Relaxed structures: CdSe

In CdSe, every Se atom was replaced by S or Te. Each began in the structure of CdSe, and the atoms and the lattice relaxed within its symmetry.

CdS (F-43m), held on the lattice of CdSe, relaxed in r2SCAN (GPAW):
{"group": "F-43m", "cell": {"a": 6.126}, "sites": [["Cd", "4a", 0, 0, 0], ["S", "4d", 0.25, 0.25, 0.75]]}
